Ti6CoPd (I4/mmm)

Ti6CoPd was built from Ti6CoCu (I4/mmm) by replacing Cu by Pd.

How was it computed?
The geometry is from r2SCAN (our DFT code, 500 eV cutoff) under symmetry constraints. Values from the hybrid HSE06 (our DFT code), PBEsol (our DFT code) and the machine-learned potential SevenNet-l3i5 follow a separate relaxation.

Computing times, on virtual CPUs of a shared AMD EPYC server
Method | k-points | One run
r2SCAN (our DFT code) | 10×10×10 | 84 s on 1 CPU
PBEsol (our DFT code) | 10×10×10 | 47 s on 1 CPU
r2SCAN-L (VASP) | 10×10×10 | not given
r2SCAN+rVV10 (our DFT code) | 10×10×10 | 55 s on 1 CPU
HSE06 (our DFT code) | 8×8×8 | 50 s on 8 CPUs
SevenNet-l3i5 | n/a | under 1 s on 1 CPU
One run is the wall time to compute the 8-atom cell from scratch, at fixed geometry with those k-points, plus any analysis of its bands, orbitals and charges, which differs between methods.

The properties listed below are for a state with no moment on Co. HSE06 tends to make a metal's bands too wide and its moments too large, so a GGA is often nearer to measurement. The density of states is a broadened average over interpolated bands, and can be 20% or more from the value at the Fermi level itself.

Where are the atoms?
Tetragonal, I4/mmm (No. 139), with a = 4.313 Å, c = 13.397 Å
Ti 4e (0, 0, 0.2486), 8g (0, 1/2, 0.1156)
Co 2a (0, 0, 0)
Pd 2b (0, 0, 1/2)

What is known of its stability?
At 0 K, PBEsol finds no imaginary vibration at the zone centre.

What does the calculation predict?
Property | Method and value
Formation energy (eV/atom) | r2SCAN gives −0.198, HSE06 gives −0.147, PBEsol gives −0.244, SevenNet-l3i5 gives −0.274
Volume per atom (Å³) | r2SCAN gives 15.58, HSE06 gives 15.54, PBEsol gives 15.15, SevenNet-l3i5 gives 15.63
Bulk modulus (GPa) | r2SCAN gives 140, HSE06 gives 143, PBEsol gives 144, SevenNet-l3i5 gives 133
Density of states at E_F (states/eV per atom) | r2SCAN gives 1.14, HSE06 gives 0.83, PBEsol gives 1.18
Shear modulus (GPa) | r2SCAN gives 60, HSE06 gives 63, PBEsol gives 60, SevenNet-l3i5 gives 29
Debye temperature from elasticity (K) | r2SCAN gives 421, HSE06 gives 430, PBEsol gives 419, SevenNet-l3i5 gives 298

It has no band gap in r2SCAN, and the states at the Fermi level are mainly Ti d. It has none in HSE06 either. The force field EAM disagrees on the volume per atom, giving 16.77 Å³.